Relaxed structures: Mg3BN3

Biaxial strain was applied to Mg3BN3 in the (0001) plane. Positive strain is tensile. The atoms and the rest of the lattice relaxed, so that the only stress is the imposed one.

Mg3BN3 (P63/mmc), relaxed in rVV10 (our DFT code):
{"group": "P6_3/mmc", "cell": {"a": 3.557, "c": 16.177}, "sites": [["B", "2a", 0, 0, 0], ["Mg", "2b", 0, 0, 0.25], ["Mg", "4f", "1/3", "2/3", 0.1226], ["N", "2c", "1/3", "2/3", 0.25], ["N", "4e", 0, 0, 0.0832]]}

Mg3BN3 (P63/mmc), relaxed in MS1 (VASP):
{"group": "P6_3/mmc", "cell": {"a": 3.537, "c": 16.051}, "sites": [["B", "2a", 0, 0, 0], ["Mg", "2b", 0, 0, 0.25], ["Mg", "4f", "1/3", "2/3", 0.1228], ["N", "2c", "1/3", "2/3", 0.25], ["N", "4e", 0, 0, 0.0835]]}

Mg3BN3 (P63/mmc), -1.5% biaxial strain in the (0001) plane, relaxed in HSE06 (our DFT code):
{"group": "P6_3/mmc", "cell": {"a": 3.48, "c": 16.133}, "sites": [["B", "2a", 0, 0, 0], ["Mg", "2b", 0, 0, 0.25], ["Mg", "4f", "1/3", "2/3", 0.1231], ["N", "2c", "1/3", "2/3", 0.25], ["N", "4e", 0, 0, 0.0827]]}

Mg3BN3 (P63/mmc), -1.5% biaxial strain in the (0001) plane, relaxed in PBEsol (VASP):
{"group": "P6_3/mmc", "cell": {"a": 3.48, "c": 16.162}, "sites": [["B", "2a", 0, 0, 0], ["Mg", "2b", 0, 0, 0.25], ["Mg", "4f", "1/3", "2/3", 0.123], ["N", "2c", "1/3", "2/3", 0.25], ["N", "4e", 0, 0, 0.0832]]}

Mg3BN3 (P63/mmc), -1.5% biaxial strain in the (0001) plane, relaxed in r2SCAN (our DFT code):
{"group": "P6_3/mmc", "cell": {"a": 3.482, "c": 16.123}, "sites": [["B", "2a", 0, 0, 0], ["Mg", "2b", 0, 0, 0.25], ["Mg", "4f", "1/3", "2/3", 0.1229], ["N", "2c", "1/3", "2/3", 0.25], ["N", "4e", 0, 0, 0.083]]}

Mg3BN3 (P63/mmc), -1.5% biaxial strain in the (0001) plane, relaxed in rVV10 (our DFT code):
{"group": "P6_3/mmc", "cell": {"a": 3.504, "c": 16.296}, "sites": [["B", "2a", 0, 0, 0], ["Mg", "2b", 0, 0, 0.25], ["Mg", "4f", "1/3", "2/3", 0.1228], ["N", "2c", "1/3", "2/3", 0.25], ["N", "4e", 0, 0, 0.0825]]}

Mg3BN3 (P63/mmc), -1.5% biaxial strain in the (0001) plane, relaxed in MS1 (VASP):
{"group": "P6_3/mmc", "cell": {"a": 3.484, "c": 16.167}, "sites": [["B", "2a", 0, 0, 0], ["Mg", "2b", 0, 0, 0.25], ["Mg", "4f", "1/3", "2/3", 0.123], ["N", "2c", "1/3", "2/3", 0.25], ["N", "4e", 0, 0, 0.0828]]}

Mg3BN3 (P63/mmc), -1.5% biaxial strain in the (0001) plane, relaxed in r2SCAN+rVV10 (VASP):
{"group": "P6_3/mmc", "cell": {"a": 3.468, "c": 16.108}, "sites": [["B", "2a", 0, 0, 0], ["Mg", "2b", 0, 0, 0.25], ["Mg", "4f", "1/3", "2/3", 0.1231], ["N", "2c", "1/3", "2/3", 0.25], ["N", "4e", 0, 0, 0.0831]]}

Mg3BN3 (P63/mmc), -1.5% biaxial strain in the (0001) plane, relaxed in r2SCANh (our DFT code):
{"group": "P6_3/mmc", "cell": {"a": 3.475, "c": 16.099}, "sites": [["B", "2a", 0, 0, 0], ["Mg", "2b", 0, 0, 0.25], ["Mg", "4f", "1/3", "2/3", 0.123], ["N", "2c", "1/3", "2/3", 0.25], ["N", "4e", 0, 0, 0.0829]]}

Mg3BN3 (P63/mmc), -0.75% biaxial strain in the (0001) plane, relaxed in HSE06 (our DFT code):
{"group": "P6_3/mmc", "cell": {"a": 3.507, "c": 16.075}, "sites": [["B", "2a", 0, 0, 0], ["Mg", "2b", 0, 0, 0.25], ["Mg", "4f", "1/3", "2/3", 0.123], ["N", "2c", "1/3", "2/3", 0.25], ["N", "4e", 0, 0, 0.0831]]}

Mg3BN3 (P63/mmc), -0.75% biaxial strain in the (0001) plane, relaxed in PBEsol (VASP):
{"group": "P6_3/mmc", "cell": {"a": 3.507, "c": 16.101}, "sites": [["B", "2a", 0, 0, 0], ["Mg", "2b", 0, 0, 0.25], ["Mg", "4f", "1/3", "2/3", 0.1228], ["N", "2c", "1/3", "2/3", 0.25], ["N", "4e", 0, 0, 0.0836]]}

Mg3BN3 (P63/mmc), -0.75% biaxial strain in the (0001) plane, relaxed in r2SCAN (our DFT code):
{"group": "P6_3/mmc", "cell": {"a": 3.508, "c": 16.064}, "sites": [["B", "2a", 0, 0, 0], ["Mg", "2b", 0, 0, 0.25], ["Mg", "4f", "1/3", "2/3", 0.1228], ["N", "2c", "1/3", "2/3", 0.25], ["N", "4e", 0, 0, 0.0833]]}

Mg3BN3 (P63/mmc), -0.75% biaxial strain in the (0001) plane, relaxed in rVV10 (our DFT code):
{"group": "P6_3/mmc", "cell": {"a": 3.53, "c": 16.236}, "sites": [["B", "2a", 0, 0, 0], ["Mg", "2b", 0, 0, 0.25], ["Mg", "4f", "1/3", "2/3", 0.1227], ["N", "2c", "1/3", "2/3", 0.25], ["N", "4e", 0, 0, 0.0829]]}

Mg3BN3 (P63/mmc), -0.75% biaxial strain in the (0001) plane, relaxed in MS1 (VASP):
{"group": "P6_3/mmc", "cell": {"a": 3.511, "c": 16.109}, "sites": [["B", "2a", 0, 0, 0], ["Mg", "2b", 0, 0, 0.25], ["Mg", "4f", "1/3", "2/3", 0.1229], ["N", "2c", "1/3", "2/3", 0.25], ["N", "4e", 0, 0, 0.0831]]}

Mg3BN3 (P63/mmc), -0.75% biaxial strain in the (0001) plane, relaxed in r2SCAN+rVV10 (VASP):
{"group": "P6_3/mmc", "cell": {"a": 3.494, "c": 16.049}, "sites": [["B", "2a", 0, 0, 0], ["Mg", "2b", 0, 0, 0.25], ["Mg", "4f", "1/3", "2/3", 0.1229], ["N", "2c", "1/3", "2/3", 0.25], ["N", "4e", 0, 0, 0.0834]]}

Mg3BN3 (P63/mmc), -0.75% biaxial strain in the (0001) plane, relaxed in r2SCANh (our DFT code):
{"group": "P6_3/mmc", "cell": {"a": 3.501, "c": 16.04}, "sites": [["B", "2a", 0, 0, 0], ["Mg", "2b", 0, 0, 0.25], ["Mg", "4f", "1/3", "2/3", 0.1229], ["N", "2c", "1/3", "2/3", 0.25], ["N", "4e", 0, 0, 0.0832]]}

Mg3BN3 (P63/mmc), +0.75% biaxial strain in the (0001) plane, relaxed in HSE06 (our DFT code):
{"group": "P6_3/mmc", "cell": {"a": 3.56, "c": 15.961}, "sites": [["B", "2a", 0, 0, 0], ["Mg", "2b", 0, 0, 0.25], ["Mg", "4f", "1/3", "2/3", 0.1228], ["N", "2c", "1/3", "2/3", 0.25], ["N", "4e", 0, 0, 0.0838]]}

Mg3BN3 (P63/mmc), +0.75% biaxial strain in the (0001) plane, relaxed in PBEsol (VASP):
{"group": "P6_3/mmc", "cell": {"a": 3.56, "c": 15.981}, "sites": [["B", "2a", 0, 0, 0], ["Mg", "2b", 0, 0, 0.25], ["Mg", "4f", "1/3", "2/3", 0.1226], ["N", "2c", "1/3", "2/3", 0.25], ["N", "4e", 0, 0, 0.0843]]}

Mg3BN3 (P63/mmc), +0.75% biaxial strain in the (0001) plane, relaxed in r2SCAN (our DFT code):
{"group": "P6_3/mmc", "cell": {"a": 3.561, "c": 15.947}, "sites": [["B", "2a", 0, 0, 0], ["Mg", "2b", 0, 0, 0.25], ["Mg", "4f", "1/3", "2/3", 0.1226], ["N", "2c", "1/3", "2/3", 0.25], ["N", "4e", 0, 0, 0.084]]}

Mg3BN3 (P63/mmc), +0.75% biaxial strain in the (0001) plane, relaxed in rVV10 (our DFT code):
{"group": "P6_3/mmc", "cell": {"a": 3.584, "c": 16.118}, "sites": [["B", "2a", 0, 0, 0], ["Mg", "2b", 0, 0, 0.25], ["Mg", "4f", "1/3", "2/3", 0.1225], ["N", "2c", "1/3", "2/3", 0.25], ["N", "4e", 0, 0, 0.0836]]}

Mg3BN3 (P63/mmc), +0.75% biaxial strain in the (0001) plane, relaxed in MS1 (VASP):
{"group": "P6_3/mmc", "cell": {"a": 3.564, "c": 15.994}, "sites": [["B", "2a", 0, 0, 0], ["Mg", "2b", 0, 0, 0.25], ["Mg", "4f", "1/3", "2/3", 0.1227], ["N", "2c", "1/3", "2/3", 0.25], ["N", "4e", 0, 0, 0.0838]]}

Mg3BN3 (P63/mmc), +0.75% biaxial strain in the (0001) plane, relaxed in r2SCAN+rVV10 (VASP):
{"group": "P6_3/mmc", "cell": {"a": 3.547, "c": 15.934}, "sites": [["B", "2a", 0, 0, 0], ["Mg", "2b", 0, 0, 0.25], ["Mg", "4f", "1/3", "2/3", 0.1227], ["N", "2c", "1/3", "2/3", 0.25], ["N", "4e", 0, 0, 0.0841]]}

Mg3BN3 (P63/mmc), +0.75% biaxial strain in the (0001) plane, relaxed in r2SCANh (our DFT code):
{"group": "P6_3/mmc", "cell": {"a": 3.554, "c": 15.925}, "sites": [["B", "2a", 0, 0, 0], ["Mg", "2b", 0, 0, 0.25], ["Mg", "4f", "1/3", "2/3", 0.1227], ["N", "2c", "1/3", "2/3", 0.25], ["N", "4e", 0, 0, 0.0839]]}

Mg3BN3 (P63/mmc), +1.5% biaxial strain in the (0001) plane, relaxed in HSE06 (our DFT code):
{"group": "P6_3/mmc", "cell": {"a": 3.586, "c": 15.905}, "sites": [["B", "2a", 0, 0, 0], ["Mg", "2b", 0, 0, 0.25], ["Mg", "4f", "1/3", "2/3", 0.1227], ["N", "2c", "1/3", "2/3", 0.25], ["N", "4e", 0, 0, 0.0841]]}

Mg3BN3 (P63/mmc), +1.5% biaxial strain in the (0001) plane, relaxed in PBEsol (VASP):
{"group": "P6_3/mmc", "cell": {"a": 3.586, "c": 15.922}, "sites": [["B", "2a", 0, 0, 0], ["Mg", "2b", 0, 0, 0.25], ["Mg", "4f", "1/3", "2/3", 0.1225], ["N", "2c", "1/3", "2/3", 0.25], ["N", "4e", 0, 0, 0.0847]]}

Mg3BN3 (P63/mmc), +1.5% biaxial strain in the (0001) plane, relaxed in r2SCAN (our DFT code):
{"group": "P6_3/mmc", "cell": {"a": 3.588, "c": 15.89}, "sites": [["B", "2a", 0, 0, 0], ["Mg", "2b", 0, 0, 0.25], ["Mg", "4f", "1/3", "2/3", 0.1224], ["N", "2c", "1/3", "2/3", 0.25], ["N", "4e", 0, 0, 0.0844]]}

Mg3BN3 (P63/mmc), +1.5% biaxial strain in the (0001) plane, relaxed in rVV10 (our DFT code):
{"group": "P6_3/mmc", "cell": {"a": 3.61, "c": 16.06}, "sites": [["B", "2a", 0, 0, 0], ["Mg", "2b", 0, 0, 0.25], ["Mg", "4f", "1/3", "2/3", 0.1224], ["N", "2c", "1/3", "2/3", 0.25], ["N", "4e", 0, 0, 0.0839]]}

Mg3BN3 (P63/mmc), +1.5% biaxial strain in the (0001) plane, relaxed in MS1 (VASP):
{"group": "P6_3/mmc", "cell": {"a": 3.59, "c": 15.939}, "sites": [["B", "2a", 0, 0, 0], ["Mg", "2b", 0, 0, 0.25], ["Mg", "4f", "1/3", "2/3", 0.1226], ["N", "2c", "1/3", "2/3", 0.25], ["N", "4e", 0, 0, 0.0841]]}

Mg3BN3 (P63/mmc), +1.5% biaxial strain in the (0001) plane, relaxed in r2SCAN+rVV10 (VASP):
{"group": "P6_3/mmc", "cell": {"a": 3.573, "c": 15.878}, "sites": [["B", "2a", 0, 0, 0], ["Mg", "2b", 0, 0, 0.25], ["Mg", "4f", "1/3", "2/3", 0.1226], ["N", "2c", "1/3", "2/3", 0.25], ["N", "4e", 0, 0, 0.0845]]}

Mg3BN3 (P63/mmc), +1.5% biaxial strain in the (0001) plane, relaxed in r2SCANh (our DFT code):
{"group": "P6_3/mmc", "cell": {"a": 3.581, "c": 15.869}, "sites": [["B", "2a", 0, 0, 0], ["Mg", "2b", 0, 0, 0.25], ["Mg", "4f", "1/3", "2/3", 0.1226], ["N", "2c", "1/3", "2/3", 0.25], ["N", "4e", 0, 0, 0.0843]]}

Mg3BN3 (P63/mmc), +1.5% biaxial strain in the (0001) plane, other dimensions held, relaxed in HSE06 (our DFT code):
{"group": "P6_3/mmc", "cell": {"a": 3.586, "c": 16.018}, "sites": [["B", "2a", 0, 0, 0], ["Mg", "2b", 0, 0, 0.25], ["Mg", "4f", "1/3", "2/3", 0.1228], ["N", "2c", "1/3", "2/3", 0.25], ["N", "4e", 0, 0, 0.0836]]}

Mg3BN3 (P63/mmc), +1.5% biaxial strain in the (0001) plane, other dimensions held, relaxed in PBEsol (VASP):
{"group": "P6_3/mmc", "cell": {"a": 3.586, "c": 16.04}, "sites": [["B", "2a", 0, 0, 0], ["Mg", "2b", 0, 0, 0.25], ["Mg", "4f", "1/3", "2/3", 0.1226], ["N", "2c", "1/3", "2/3", 0.25], ["N", "4e", 0, 0, 0.0841]]}

Mg3BN3 (P63/mmc), +1.5% biaxial strain in the (0001) plane, other dimensions held, relaxed in r2SCAN (our DFT code):
{"group": "P6_3/mmc", "cell": {"a": 3.588, "c": 16.005}, "sites": [["B", "2a", 0, 0, 0], ["Mg", "2b", 0, 0, 0.25], ["Mg", "4f", "1/3", "2/3", 0.1225], ["N", "2c", "1/3", "2/3", 0.25], ["N", "4e", 0, 0, 0.0839]]}

Mg3BN3 (P63/mmc), +1.5% biaxial strain in the (0001) plane, other dimensions held, relaxed in rVV10 (our DFT code):
{"group": "P6_3/mmc", "cell": {"a": 3.61, "c": 16.176}, "sites": [["B", "2a", 0, 0, 0], ["Mg", "2b", 0, 0, 0.25], ["Mg", "4f", "1/3", "2/3", 0.1225], ["N", "2c", "1/3", "2/3", 0.25], ["N", "4e", 0, 0, 0.0834]]}

Mg3BN3 (P63/mmc), +1.5% biaxial strain in the (0001) plane, other dimensions held, relaxed in MS1 (VASP):
{"group": "P6_3/mmc", "cell": {"a": 3.59, "c": 16.051}, "sites": [["B", "2a", 0, 0, 0], ["Mg", "2b", 0, 0, 0.25], ["Mg", "4f", "1/3", "2/3", 0.1227], ["N", "2c", "1/3", "2/3", 0.25], ["N", "4e", 0, 0, 0.0836]]}

Mg3BN3 (P63/mmc), +1.5% biaxial strain in the (0001) plane, other dimensions held, relaxed in r2SCAN+rVV10 (VASP):
{"group": "P6_3/mmc", "cell": {"a": 3.573, "c": 15.991}, "sites": [["B", "2a", 0, 0, 0], ["Mg", "2b", 0, 0, 0.25], ["Mg", "4f", "1/3", "2/3", 0.1227], ["N", "2c", "1/3", "2/3", 0.25], ["N", "4e", 0, 0, 0.084]]}

Mg3BN3 (P63/mmc), +1.5% biaxial strain in the (0001) plane, other dimensions held, relaxed in r2SCANh (our DFT code):
{"group": "P6_3/mmc", "cell": {"a": 3.581, "c": 15.983}, "sites": [["B", "2a", 0, 0, 0], ["Mg", "2b", 0, 0, 0.25], ["Mg", "4f", "1/3", "2/3", 0.1227], ["N", "2c", "1/3", "2/3", 0.25], ["N", "4e", 0, 0, 0.0838]]}
